VCu3 (Pm-3m)

VCu3 was modelled from VIr3 (Pm-3m) by replacing Ir by Cu.

How was it computed?
Structure relaxed by r2SCAN in our DFT code. Also run on that structure: the hybrid HSE06 (our DFT code). Relaxed separately: PBEsol (our DFT code).

Computing times, on virtual CPUs of a shared AMD EPYC server
Method | k-points | One run
r2SCAN (our DFT code) | 9×9×9 | 20 s on 1 CPU
PBEsol (our DFT code) | 9×9×9 | 16 s on 1 CPU
r2SCAN+SOC (VASP) | 9×9×9 | not given
rSCAN (Quantum ESPRESSO) | 9×9×9 | not given
TM (VASP) | 9×9×9 | not given
HSE06 (our DFT code) | 7×7×7 | 28 s on 4 CPUs
PBEsol+DMFT (w2dynamics) | 18×18×18 | not given
One run is the wall time to compute the 4-atom cell from scratch, at fixed geometry with those k-points, plus any analysis of its bands, orbitals and charges, which differs between methods. DMFT's k-points and times are for primitive cells, which can have fewer atoms, and one run covers its bands and all the iterations of its loop.

r2SCAN tends to overstate a metal's moments. The plasma energy is the unscreened one, from the bands' slopes on the Fermi surface, which was sampled on a fine grid of its own, and not on the k-mesh. It is not the plasmon's energy, which is shifted by transitions between bands. Among metals that have been measured, Drude fits to optical data mostly come within 10% of such values for simple and noble metals. They are up to about 40% lower for transition metals and their compounds, and lower still for strongly correlated ones. HSE06 tends to make a metal's bands too wide and its moments too large, so a GGA is often nearer to measurement. Bulk VCu3 was computed with parallel spins. At its relaxed geometry under PBEsol, the lower of two antiparallel starts ends about 30 meV per magnetic atom higher, and no other order was tried.

Where are the atoms?
Cubic, Pm-3m (No. 221), with a = 3.693 Å
V 1a (0, 0, 0)
Cu 3c (0, 1/2, 1/2)

What does the calculation predict?
Method | Formation energy (eV/atom) | Spin moment per atom (μB) | Volume per atom (Å³) | Drude plasma energy (mean over directions), in eV
r2SCAN | 0.171 | 0.83 | 12.59 | 4.68
HSE06 | n/a | 0.98 | n/a | n/a
PBEsol | 0.261 | 0.74 | 12.30 | 4.54

It has no band gap in r2SCAN, and the states at the Fermi level are mainly V d and Cu d. It has none in HSE06 either. Dynamical mean-field theory (PBEsol+DMFT in w2dynamics; U = 4.9 eV and J = 0.64 eV on V d) describes the paramagnet at 600 K. Such results depend on U and J. The paramagnet is a bad metal, in which d electrons of V scatter too strongly to form quasiparticles, so it has no mass enhancement. It has unscreened d moments of up to 3.0 μB.

What is known of its stability?
At 0 K, PBEsol finds no imaginary vibration at the zone centre. In r2SCAN it is unstable against its elements.